Relaxed structures: In3Al3PSb5

One point defect at a time was put into In3Al3PSb5: In-on-Al antisite (site 3 of 3); In vacancy (next to 4 Sb); Sb-on-In antisite (next to 4 Sb). The perfect cell has 36 atoms. Its lattice was held, and the atoms relaxed.

In3Al3PSb5 (P3m1), relaxed in r2SCAN (VASP):
{"group": "P3m1", "cell": {"a": 4.412, "c": 21.854}, "sites": [["Al", "1a", 0, 0, 0.8356], ["Al", "1b", "1/3", "2/3", 0.6719], ["Al", "1b", "1/3", "2/3", 0.9988], ["In", "1a", 0, 0, 0.1712], ["In", "1a", 0, 0, 0.5022], ["In", "1b", "1/3", "2/3", 0.3227], ["P", "1a", 0, 0, 0.2885], ["Sb", "1a", 0, 0, 0.632], ["Sb", "1a", 0, 0, 0.9586], ["Sb", "1b", "1/3", "2/3", 0.121], ["Sb", "1b", "1/3", "2/3", 0.4527], ["Sb", "1b", "1/3", "2/3", 0.795]]}

In3Al3PSb5 (P3m1), relaxed in PBEsol (VASP):
{"group": "P3m1", "cell": {"a": 4.395, "c": 21.763}, "sites": [["Al", "1a", 0, 0, 0.8355], ["Al", "1b", "1/3", "2/3", 0.6715], ["Al", "1b", "1/3", "2/3", 0.999], ["In", "1a", 0, 0, 0.1719], ["In", "1a", 0, 0, 0.502], ["In", "1b", "1/3", "2/3", 0.3222], ["P", "1a", 0, 0, 0.2891], ["Sb", "1a", 0, 0, 0.6315], ["Sb", "1a", 0, 0, 0.9587], ["Sb", "1b", "1/3", "2/3", 0.1215], ["Sb", "1b", "1/3", "2/3", 0.4522], ["Sb", "1b", "1/3", "2/3", 0.7949]]}

In3Al3PSb5 (P3m1), relaxed in SOGGA (VASP):
{"group": "P3m1", "cell": {"a": 4.381, "c": 21.682}, "sites": [["Al", "1a", 0, 0, 0.8355], ["Al", "1b", "1/3", "2/3", 0.6715], ["Al", "1b", "1/3", "2/3", 0.9991], ["In", "1a", 0, 0, 0.1722], ["In", "1a", 0, 0, 0.502], ["In", "1b", "1/3", "2/3", 0.3219], ["P", "1a", 0, 0, 0.2894], ["Sb", "1a", 0, 0, 0.6314], ["Sb", "1a", 0, 0, 0.9588], ["Sb", "1b", "1/3", "2/3", 0.1216], ["Sb", "1b", "1/3", "2/3", 0.452], ["Sb", "1b", "1/3", "2/3", 0.7949]]}

A neutral In-on-Al antisite (site 3 of 3) in In3Al3PSb5 (P3m1), 36-atom cell, relaxed in r2SCAN (VASP):
{"group": "P31m", "cell": {"a": 7.642, "c": 21.854}, "sites": [["Al", "1a", 0, 0, 0.0014], ["Al", "2b", "1/3", "2/3", 0.3278], ["Al", "2b", "1/3", "2/3", 0.9999], ["Al", "3c", 0, 0.6645, 0.163], ["In", "1a", 0, 0, 0.3284], ["In", "1a", 0, 0, 0.6768], ["In", "2b", "1/3", "2/3", 0.6789], ["In", "3c", 0, 0.6637, 0.4994], ["In", "3c", 0, 0.6679, 0.8287], ["P", "3c", 0, 0.6676, 0.7117], ["Sb", "1a", 0, 0, 0.1994], ["Sb", "1a", 0, 0, 0.5466], ["Sb", "1a", 0, 0, 0.8795], ["Sb", "2b", "1/3", "2/3", 0.2046], ["Sb", "2b", "1/3", "2/3", 0.5495], ["Sb", "2b", "1/3", "2/3", 0.8781], ["Sb", "3c", 0, 0.6518, 0.3702], ["Sb", "3c", 0, 0.6652, 0.0403]]}

A neutral In-on-Al antisite (site 3 of 3) in In3Al3PSb5 (P3m1), 36-atom cell, relaxed in PBEsol (VASP):
{"group": "P31m", "cell": {"a": 7.613, "c": 21.763}, "sites": [["Al", "1a", 0, 0, 0.0014], ["Al", "2b", "1/3", "2/3", 0.328], ["Al", "2b", "1/3", "2/3", 0.9997], ["Al", "3c", 0, 0.6644, 0.1631], ["In", "1a", 0, 0, 0.3285], ["In", "1a", 0, 0, 0.6772], ["In", "2b", "1/3", "2/3", 0.6794], ["In", "3c", 0, 0.6638, 0.4996], ["In", "3c", 0, 0.6681, 0.8281], ["P", "3c", 0, 0.6677, 0.7111], ["Sb", "1a", 0, 0, 0.1996], ["Sb", "1a", 0, 0, 0.5469], ["Sb", "1a", 0, 0, 0.8792], ["Sb", "2b", "1/3", "2/3", 0.2047], ["Sb", "2b", "1/3", "2/3", 0.5499], ["Sb", "2b", "1/3", "2/3", 0.8776], ["Sb", "3c", 0, 0.6526, 0.3706], ["Sb", "3c", 0, 0.6651, 0.0401]]}

A neutral In-on-Al antisite (site 3 of 3) in In3Al3PSb5 (P3m1), 36-atom cell, relaxed in SOGGA (VASP):
{"group": "P31m", "cell": {"a": 7.587, "c": 21.682}, "sites": [["Al", "1a", 0, 0, 0.0015], ["Al", "2b", "1/3", "2/3", 0.3281], ["Al", "2b", "1/3", "2/3", 0.9996], ["Al", "3c", 0, 0.6643, 0.1631], ["In", "1a", 0, 0, 0.3285], ["In", "1a", 0, 0, 0.6774], ["In", "2b", "1/3", "2/3", 0.6797], ["In", "3c", 0, 0.6638, 0.4996], ["In", "3c", 0, 0.6682, 0.8279], ["P", "3c", 0, 0.6678, 0.7109], ["Sb", "1a", 0, 0, 0.1996], ["Sb", "1a", 0, 0, 0.5471], ["Sb", "1a", 0, 0, 0.8792], ["Sb", "2b", "1/3", "2/3", 0.2048], ["Sb", "2b", "1/3", "2/3", 0.5501], ["Sb", "2b", "1/3", "2/3", 0.8774], ["Sb", "3c", 0, 0.6527, 0.3707], ["Sb", "3c", 0, 0.665, 0.0401]]}

A neutral In vacancy (next to 4 Sb) in In3Al3PSb5 (P3m1), 36-atom cell, relaxed in r2SCAN (VASP):
{"group": "P31m", "cell": {"a": 7.642, "c": 21.854}, "sites": [["Al", "1a", 0, 0, 0.1661], ["Al", "2b", "1/3", "2/3", 0.1678], ["Al", "3c", 0, 0.3268, 0.3331], ["Al", "3c", 0, 0.3346, 0.0016], ["In", "1a", 0, 0, 0.829], ["In", "2b", "1/3", "2/3", 0.5029], ["In", "2b", "1/3", "2/3", 0.8236], ["In", "3c", 0, 0.3273, 0.6706], ["P", "1a", 0, 0, 0.7125], ["P", "2b", "1/3", "2/3", 0.7061], ["Sb", "1a", 0, 0, 0.0416], ["Sb", "1a", 0, 0, 0.3782], ["Sb", "2b", "1/3", "2/3", 0.0432], ["Sb", "2b", "1/3", "2/3", 0.371], ["Sb", "3c", 0, 0.2694, 0.5402], ["Sb", "3c", 0, 0.3317, 0.2078], ["Sb", "3c", 0, 0.3368, 0.8782]]}

A neutral In vacancy (next to 4 Sb) in In3Al3PSb5 (P3m1), 36-atom cell, relaxed in PBEsol (VASP):
{"group": "P31m", "cell": {"a": 7.613, "c": 21.763}, "sites": [["Al", "1a", 0, 0, 0.166], ["Al", "2b", "1/3", "2/3", 0.1691], ["Al", "3c", 0, 0.3234, 0.3349], ["Al", "3c", 0, 0.3354, 0.0014], ["In", "1a", 0, 0, 0.8286], ["In", "2b", "1/3", "2/3", 0.5037], ["In", "2b", "1/3", "2/3", 0.8219], ["In", "3c", 0, 0.3262, 0.669], ["P", "1a", 0, 0, 0.7116], ["P", "2b", "1/3", "2/3", 0.7041], ["Sb", "1a", 0, 0, 0.0411], ["Sb", "1a", 0, 0, 0.3851], ["Sb", "2b", "1/3", "2/3", 0.0438], ["Sb", "2b", "1/3", "2/3", 0.3718], ["Sb", "3c", 0, 0.2622, 0.5383], ["Sb", "3c", 0, 0.3306, 0.2092], ["Sb", "3c", 0, 0.3378, 0.8773]]}

A neutral In vacancy (next to 4 Sb) in In3Al3PSb5 (P3m1), 36-atom cell, relaxed in SOGGA (VASP):
{"group": "P31m", "cell": {"a": 7.587, "c": 21.682}, "sites": [["Al", "1a", 0, 0, 0.1657], ["Al", "2b", "1/3", "2/3", 0.1696], ["Al", "3c", 0, 0.3219, 0.3355], ["Al", "3c", 0, 0.3358, 0.0013], ["In", "1a", 0, 0, 0.8284], ["In", "2b", "1/3", "2/3", 0.5041], ["In", "2b", "1/3", "2/3", 0.8212], ["In", "3c", 0, 0.3259, 0.6685], ["P", "1a", 0, 0, 0.7113], ["P", "2b", "1/3", "2/3", 0.7032], ["Sb", "1a", 0, 0, 0.0408], ["Sb", "1a", 0, 0, 0.3876], ["Sb", "2b", "1/3", "2/3", 0.0441], ["Sb", "2b", "1/3", "2/3", 0.372], ["Sb", "3c", 0, 0.2601, 0.5377], ["Sb", "3c", 0, 0.33, 0.2097], ["Sb", "3c", 0, 0.3383, 0.877]]}

A neutral Sb-on-In antisite (next to 4 Sb) in In3Al3PSb5 (P3m1), 36-atom cell, spin-polarized, relaxed in r2SCAN (VASP):
{"group": "P31m", "cell": {"a": 7.642, "c": 21.854}, "sites": [["Al", "1a", 0, 0, 0.1658], ["Al", "2b", "1/3", "2/3", 0.1614], ["Al", "3c", 0, 0.3313, 0.0014], ["Al", "3c", 0, 0.3353, 0.3247], ["In", "1a", 0, 0, 0.829], ["In", "2b", "1/3", "2/3", 0.4963], ["In", "2b", "1/3", "2/3", 0.8314], ["In", "3c", 0, 0.3356, 0.6826], ["P", "1a", 0, 0, 0.7119], ["P", "2b", "1/3", "2/3", 0.7145], ["Sb", "1a", 0, 0, 0.0427], ["Sb", "1a", 0, 0, 0.3551], ["Sb", "1a", 0, 0, 0.4975], ["Sb", "2b", "1/3", "2/3", 0.0394], ["Sb", "2b", "1/3", "2/3", 0.3666], ["Sb", "3c", 0, 0.3316, 0.8796], ["Sb", "3c", 0, 0.3375, 0.2022], ["Sb", "3c", 0, 0.3403, 0.5523]]}

A neutral Sb-on-In antisite (next to 4 Sb) in In3Al3PSb5 (P3m1), 36-atom cell, spin-polarized, relaxed in PBEsol (VASP):
{"group": "P31m", "cell": {"a": 7.613, "c": 21.763}, "sites": [["Al", "1a", 0, 0, 0.1669], ["Al", "2b", "1/3", "2/3", 0.1613], ["Al", "3c", 0, 0.3306, 0.0013], ["Al", "3c", 0, 0.3364, 0.3251], ["In", "1a", 0, 0, 0.8281], ["In", "2b", "1/3", "2/3", 0.4967], ["In", "2b", "1/3", "2/3", 0.8311], ["In", "3c", 0, 0.3357, 0.6826], ["P", "1a", 0, 0, 0.711], ["P", "2b", "1/3", "2/3", 0.7141], ["Sb", "1a", 0, 0, 0.0434], ["Sb", "1a", 0, 0, 0.3557], ["Sb", "1a", 0, 0, 0.4968], ["Sb", "2b", "1/3", "2/3", 0.0391], ["Sb", "2b", "1/3", "2/3", 0.3672], ["Sb", "3c", 0, 0.3311, 0.8791], ["Sb", "3c", 0, 0.3379, 0.2025], ["Sb", "3c", 0, 0.34, 0.5523]]}

A neutral Sb-on-In antisite (next to 4 Sb) in In3Al3PSb5 (P3m1), 36-atom cell, spin-polarized, relaxed in SOGGA (VASP):
{"group": "P31m", "cell": {"a": 7.587, "c": 21.682}, "sites": [["Al", "1a", 0, 0, 0.1676], ["Al", "2b", "1/3", "2/3", 0.1611], ["Al", "3c", 0, 0.33, 0.0013], ["Al", "3c", 0, 0.3371, 0.3252], ["In", "1a", 0, 0, 0.8277], ["In", "2b", "1/3", "2/3", 0.4969], ["In", "2b", "1/3", "2/3", 0.8309], ["In", "3c", 0, 0.3355, 0.6829], ["P", "1a", 0, 0, 0.7107], ["P", "2b", "1/3", "2/3", 0.7138], ["Sb", "1a", 0, 0, 0.0439], ["Sb", "1a", 0, 0, 0.355], ["Sb", "1a", 0, 0, 0.4963], ["Sb", "2b", "1/3", "2/3", 0.0388], ["Sb", "2b", "1/3", "2/3", 0.3675], ["Sb", "3c", 0, 0.3309, 0.879], ["Sb", "3c", 0, 0.3384, 0.2025], ["Sb", "3c", 0, 0.3393, 0.5525]]}
